Computed properties of ZrTaMoSi6 (P2)

This crystal was modelled from ZrTaVSi6 (P2; itself made from TaSi2 by substitution) by replacing V by Mo.

How was it computed?
We optimised the atoms and lattice with plane-wave r2SCAN in VASP, keeping the symmetry. For comparison we relaxed it with PBEsol (VASP) and the machine-learned potential PET-OMAD-S.

Computing times, on virtual CPUs of a shared server
Method | k-points | One run
r2SCAN (VASP) | 8×5×8 | not given
r2SCAN (GPAW) | 8×5×8 | 9 min on 8 CPUs
PBEsol (VASP) | 8×5×8 | not given
r2SCAN+rVV10 (VASP) | 8×5×8 | not given
PET-OMAD-S | n/a | under 1 s on 1 CPU
One run is the wall time to compute the 9-atom cell from scratch, at fixed geometry with those k-points, plus any analysis of its bands, orbitals and charges, which differs between methods.

The density of states is a broadened average over interpolated bands, and can be 20% or more from the value at the Fermi level itself.

What does the calculation predict?
Property | r2SCAN | PBEsol | PET-OMAD-S
Formation energy (eV/atom) | −0.439 | −0.585 | −0.575
Volume per atom (Å³) | 14.70 | 14.54 | 14.51
Bulk modulus (GPa) | n/a | n/a | 164
Density of states at E_F (states/eV per atom) | 0.29 | 0.30 | n/a

It has no band gap in r2SCAN.

What is known of its stability?
At 0 K, PET-OMAD-S finds no imaginary vibration in a supercell of 72 atoms.

Where are the atoms?
{"space_group": "P2 (No. 3)", "abc_angstrom": [4.781, 6.593, 4.813], "angles": [90, 119.26, 90], "sites": [["Si", "2e", 0.8431, 0.504, 0.1527], ["Si", "2e", 0.156, 0.8367, 0.3213], ["Si", "2e", 0.3183, 0.1595, 0.1527], ["Mo", "1c", 0.5, 0.8326, 0], ["Zr", "1d", 0.5, 0.4974, 0.5], ["Ta", "1b", 0, 0.1697, 0.5]]}